Relaxed structures: HfZrGe2O8

In HfZrGe2O8, one O atom in 16 (site 1 of 2) was replaced by N, F or P. All runs used one cell of 24 atoms, in which the atoms and the lattice relaxed.

HfZrGe2O8 (I-4), relaxed in PBEsol (GPAW):
{"group": "I-4", "cell": {"a": 4.871, "c": 10.503}, "sites": [["Ge", "2a", 0, 0, 0], ["Ge", "2d", 0, 0.5, 0.75], ["Hf", "2c", 0, 0.5, 0.25], ["O", "8g", 0.1753, 0.2686, 0.0839], ["O", "8g", 0.1765, 0.768, 0.6664], ["Zr", "2b", 0, 0, 0.5]]}

N substituting for O (site 1 of 2) in HfZrGe2O8 (I-4), 1 in 16, spin-polarized, relaxed in PBEsol (GPAW):
24
Lattice="-2.4472 2.4566 5.2797 2.4162 -2.421 5.249 4.8926 4.9068 0.0022" pbc="T T T"
Zr 2.456 2.456 0.024
O 1.303 1.556 1.736
O 3.582 3.316 1.76
Ge 0.025 2.422 2.659
O -0.866 1.124 3.522
O 4.024 1.13 3.491
N 0.846 3.806 3.542
O 5.721 3.801 3.498
O 1.561 1.184 4.363
O 3.264 3.773 4.378
Ge 2.418 -2.405 5.247
Ge 2.428 2.461 5.28
Zr 4.872 4.928 5.267
O -1.129 1.606 6.142
O 3.744 1.631 6.141
O 5.992 3.344 6.13
O 1.127 3.316 6.163
O 1.121 0.868 7.017
O 3.737 4.074 7.01
Hf -0.012 2.447 7.898
Hf 4.887 2.505 7.879
Ge 2.442 4.916 7.922
O 4.003 3.664 9.641
O 0.794 1.387 9.661

F substituting for O (site 1 of 2) in HfZrGe2O8 (I-4), 1 in 16, spin-polarized, relaxed in PBEsol (GPAW):
24
Lattice="-2.4976 2.4742 5.2523 2.4291 -2.4624 5.2149 4.9361 4.9454 -0.025" pbc="T T T"
Zr 2.478 2.515 0.039
O 1.447 1.577 1.694
O 3.617 3.357 1.751
Hf 2.477 4.935 2.628
O -0.933 1.015 3.539
O 4.048 1.153 3.466
O 5.797 3.776 3.505
F 0.837 4.013 3.509
O 3.245 3.757 4.334
O 1.568 1.125 4.358
Ge 2.425 2.437 5.233
Zr 4.849 4.98 5.208
O -1.23 1.613 6.124
O 3.776 1.629 6.117
O 1.129 3.344 6.076
O 6.184 3.45 6.177
O 0.954 0.901 6.917
O 3.76 4.071 6.968
Ge 2.28 -0.214 7.616
Hf -0.038 2.472 7.845
Ge 2.445 4.938 7.861
O 0.852 1.361 9.579
O 3.992 3.694 9.585
Ge -0.046 0.06 10.429

P substituting for O (site 1 of 2) in HfZrGe2O8 (I-4), 1 in 16, spin-polarized, relaxed in PBEsol (GPAW):
24
Lattice="-2.6397 2.7844 5.7675 1.9391 -2.2279 5.1889 5.0129 5.4475 -0.067" pbc="T T T"
Zr 2.438 2.828 0.16
O 3.67 3.643 1.775
O 1.15 1.84 1.853
Ge 0.075 2.658 3.058
O 5.855 4.213 3.245
O 3.683 1.465 3.449
O -1.175 1.438 3.624
P 1.417 4.243 4.193
O 3.171 4.648 4.292
O 1.07 1.215 4.678
Ge 1.801 -1.936 4.877
Zr 4.333 5.908 5.463
Ge 1.642 2.586 5.779
O 5.633 4.251 5.977
O 3.367 2.265 6.19
O -1.514 2.116 6.405
O 0.684 3.85 6.733
O 0.816 1.459 7.217
O 3.383 4.816 7.205
Hf 4.757 3.24 7.551
Hf -0.402 2.997 8.291
Ge 2.273 5.448 8.509
O 0.412 2.056 10.063
O 3.21 4.801 10.085
